Relaxed structures: CuSbF6

One point defect at a time was put into CuSbF6: Sb-on-Cu antisite; F interstitial. The perfect cell has 32 atoms. Its lattice was held, and the atoms relaxed.

CuSbF6 (R-3), spin-polarized, relaxed in r2SCAN (VASP):
{"group": "R-3", "cell": {"a": 5.292, "c": 14.204}, "sites": [["Cu", "3a", 0, 0, 0], ["F", "18f", 0.0139, 0.394, 0.2461], ["Sb", "3b", 0, 0, 0.5]]}

CuSbF6 (R-3), spin-polarized, relaxed in PBEsol (VASP) (doubtful: it relaxed to a cell whose proportions differ from the given one's by over 8%):
{"group": "R-3", "cell": {"a": 5.626, "c": 13.935}, "sites": [["Cu", "3a", 0, 0, 0], ["F", "18f", 0.0064, 0.4604, 0.2484], ["Sb", "3b", 0, 0, 0.5]]}

A neutral Sb-on-Cu antisite in CuSbF6 (R-3), 32-atom cell, spin-polarized, relaxed in r2SCAN (VASP):
{"group": "R-3", "cell": {"a": 10.585, "c": 14.204}, "sites": [["Cu", "9e", 0, 0.5, 0], ["F", "18f", 0.0009, 0.69, 0.2616], ["F", "18f", 0.0046, 0.1491, 0.5768], ["F", "18f", 0.0082, 0.8469, 0.0845], ["F", "18f", 0.0157, 0.1999, 0.2498], ["Sb", "3a", 0, 0, 0], ["Sb", "3b", 0, 0, 0.5], ["Sb", "9d", 0, 0.5, 0.5]]}

A neutral Sb-on-Cu antisite in CuSbF6 (R-3), 32-atom cell, spin-polarized, relaxed in PBEsol (VASP) (doubtful):
{"group": "R-3", "cell": {"a": 11.252, "c": 13.935}, "sites": [["Cu", "9e", 0, 0.5, 0], ["F", "18f", 0.0087, 0.2851, 0.7376], ["F", "18f", 0.0106, 0.2245, 0.2442], ["F", "18f", 0.0154, 0.1652, 0.9119], ["F", "18f", 0.0478, 0.8899, 0.4204], ["Sb", "3a", 0, 0, 0], ["Sb", "3b", 0, 0, 0.5], ["Sb", "9d", 0, 0.5, 0.5]]}

A neutral F interstitial in CuSbF6 (R-3), 32-atom cell, spin-polarized, relaxed in r2SCAN (VASP):
{"group": "R3", "cell": {"a": 10.585, "c": 14.204}, "sites": [["Cu", "3a", 0, 0, 0.4964], ["Cu", "9b", 0.1623, 0.8252, 0.8309], ["F", "3a", 0, 0, 0.846], ["F", "9b", 0.0061, 0.2097, 0.7348], ["F", "9b", 0.0131, 0.8189, 0.2533], ["F", "9b", 0.0138, 0.3145, 0.2413], ["F", "9b", 0.0193, 0.171, 0.4047], ["F", "9b", 0.0477, 0.693, 0.4166], ["F", "9b", 0.0576, 0.8545, 0.9449], ["F", "9b", 0.1605, 0.0475, 0.0726], ["F", "9b", 0.1755, 0.1445, 0.5878], ["Sb", "3a", 0, 0, 0.9824], ["Sb", "9b", 0.0017, 0.494, 0.9958]]}

A neutral F interstitial in CuSbF6 (R-3), 32-atom cell, spin-polarized, relaxed in PBEsol (VASP) (doubtful: it relaxed to a cell whose proportions differ from the given one's by over 8%):
{"group": "R3", "cell": {"a": 11.252, "c": 13.935}, "sites": [["Cu", "3a", 0, 0, 0.4979], ["Cu", "9b", 0.169, 0.8286, 0.829], ["F", "3a", 0, 0, 0.8378], ["F", "9b", 0.0035, 0.7749, 0.2548], ["F", "9b", 0.0039, 0.2382, 0.7381], ["F", "9b", 0.0159, 0.2765, 0.2399], ["F", "9b", 0.0565, 0.171, 0.4107], ["F", "9b", 0.0719, 0.6809, 0.4193], ["F", "9b", 0.0917, 0.893, 0.94], ["F", "9b", 0.1573, 0.0734, 0.0709], ["F", "9b", 0.1701, 0.1132, 0.5858], ["Sb", "3a", 0, 0, 0.9777], ["Sb", "9b", 0.1654, 0.3337, 0.3312]]}
